Relaxed structures: V3Ga

In V3Ga, every Ga atom was replaced by Al, Ge or Sb. Each began in the structure of V3Ga, and the atoms and the lattice relaxed within its symmetry.

V3Al (Pm-3n), held on the lattice of V3Ga, spin-polarized, relaxed in PBE (VASP):
{"group": "Pm-3n", "cell": {"a": 4.787}, "sites": [["Al", "2a", 0, 0, 0], ["V", "6c", 0, 0.5, 0.25]]}
